Relaxed structures: HfNbSe4

The amount of Br in a sheet of HfNbSe4 was varied, by putting it in place of one Se atom (next to 1 Hf and 2 Nb) in cells of 36, 24 and 12 atoms. In each cell the atoms and the in-plane lattice relaxed.

A sheet of HfNbSe4, relaxed in PBE (VASP):
6
Lattice="6.2905 0 0 0 3.6141 0 0 0 16.2909" pbc="T T F"
Se 2.061 0 6.513
Se 5.27 1.807 6.526
Nb 0 0 8.145
Hf 3.145 1.807 8.145
Se 4.23 0 9.778
Se 1.021 1.807 9.765

Br substituting for Se (next to 1 Hf and 2 Nb) in a sheet of HfNbSe4, 4.17% Br, relaxed in PBE (VASP) (doubtful: the cells may differ in a second way, such as a distortion that only some of them made, so their differences needn't come from the stated change):
36
Lattice="-6.3247 10.866 0 -6.3247 -10.866 0 0 0 16.2909" pbc="T T F"
Se -7.4 -5.387 6.424
Se -7.4 9.009 6.424
Se -4.293 -7.222 6.534
Se -4.251 -3.651 6.493
Se -7.363 -1.842 6.481
Se -10.617 -0.022 6.534
Se -4.278 -0.047 6.545
Se -4.278 3.669 6.545
Se -7.363 5.464 6.481
Se -4.251 7.273 6.493
Br -7.351 1.811 6.625
Se -7.319 -9.055 6.669
Nb -6.386 -6.939 8.141
Hf -9.459 -5.342 8.13
Nb -6.307 -3.633 8.139
Hf -3.134 -1.902 8.13
Hf -9.469 -1.815 8.139
Hf -3.159 1.811 8.14
Hf -9.469 5.437 8.139
Nb -6.307 7.255 8.139
Nb -6.386 10.561 8.141
Nb -6.227 -0.353 8.21
Hf -9.695 1.811 8.194
Nb -6.227 3.975 8.21
Se -5.363 1.811 9.603
Se -5.409 -9.055 9.674
Se -8.363 0.013 9.697
Se -8.363 3.609 9.697
Se -8.389 -7.203 9.755
Se -5.246 -5.407 9.823
Se -8.38 -3.598 9.785
Se -11.571 -1.837 9.823
Se -2.064 -0.041 9.755
Se -8.38 7.22 9.785
Se -5.21 -1.897 9.87
Se -5.21 5.519 9.87

Br substituting for Se (next to 1 Hf and 2 Nb) in a sheet of HfNbSe4, 6.25% Br, relaxed in PBE (VASP) (doubtful: the cells may differ in a second way, such as a distortion that only some of them made, so their differences needn't come from the stated change):
24
Lattice="-6.3158 7.2397 0 -6.3158 -7.2397 0 0 0 16.2909" pbc="T T F"
Se -7.42 -5.43 6.449
Se -4.244 -3.648 6.528
Se -7.324 -1.869 6.485
Se -4.277 -0.066 6.511
Se -10.56 0.029 6.528
Se -4.277 3.686 6.511
Se -7.324 5.489 6.485
Br -7.324 1.81 6.605
Nb -6.39 -7.104 8.133
Nb -6.39 -3.755 8.133
Hf -9.401 -1.771 8.127
Hf -3.085 -1.849 8.127
Hf -3.257 1.81 8.126
Nb -6.193 -0.341 8.224
Hf -9.581 1.81 8.166
Nb -6.193 3.96 8.224
Se -5.4 1.81 9.631
Se -8.351 0.001 9.74
Se -8.351 3.619 9.74
Se -5.287 -5.43 9.827
Se -8.405 -3.657 9.761
Se -5.227 -1.921 9.836
Se -2.089 0.038 9.761
Se -5.227 5.541 9.836

Br substituting for Se (next to 1 Hf and 2 Nb) in a sheet of HfNbSe4, 12.5% Br, relaxed in PBE (VASP) (doubtful: the cells may differ in a second way, such as a distortion that only some of them made, so their differences needn't come from the stated change):
12
Lattice="0 -7.3239 0 6.3371 3.6619 0 0 0 16.2909" pbc="T T F"
Se 5.212 -1.831 6.434
Se 2.068 -3.695 6.544
Se 2.068 0.033 6.544
Br 5.356 1.831 6.565
Hf 3.179 1.831 8.143
Nb 0.024 -6.982 8.165
Nb 0.024 -4.004 8.165
Hf 3.052 -1.831 8.191
Se 0.947 -1.831 9.643
Se 4.295 -3.646 9.725
Se 4.295 -0.016 9.725
Se 1.167 -5.493 9.902
